Crystal record: AgSc2S4 (I4/mmm)

This crystal was modelled from AgIn2S4 (I4/mmm; itself made from Sr2CuO4 by substitution) by replacing In by Sc.

Method
The geometry is from PBE (GPAW, 550 eV cutoff) under symmetry constraints. Values from the machine-learned potential PET-OMat-S follow a separate relaxation.

Computing times, on virtual CPUs of a shared server
Method | k-points | One run
PBE (GPAW) | 8×8×8 | 3.5 min on 4 CPUs
PET-OMat-S | n/a | under 1 s on 1 CPU
One run is the wall time to compute the 7-atom cell from scratch, at fixed geometry with those k-points, plus any analysis of its bands, orbitals and charges, which differs between methods.

A machine-learned potential finds that this structure, once disturbed, distorts and gains at least 510 meV per atom. The density of states is a broadened average over interpolated bands, and can be 20% or more from the value at the Fermi level itself. The orbitals' densities at the program's own Fermi level add up to more than the PBE density of states. Two such values in three are over 10% too low, and some by half. The formation energy's elemental references include the S8 molecule.

Structure
The crystal is tetragonal, I4/mmm (No. 139), with a = 4.783 Å, c = 13.424 Å. Its sites are S 4c (0, 1/2, 0), 4e (0, 0, 0.2049); Ag 2a (0, 0, 0); Sc 4e (0, 0, 0.3760).

Stability
At 0 K, PET-OMat-S finds it unstable, with imaginary vibration at the zone centre (down to 160i cm⁻¹).

Properties
Formation energy (eV/atom): PBE gives −0.759, PET-OMat-S gives −0.749
Volume per atom (Å³): PBE gives 21.94, PET-OMat-S gives 21.82
Density of states at E_F (states/eV per atom): PBE gives 0.31

It has no band gap in PBE, and the states at the Fermi level are mainly S p.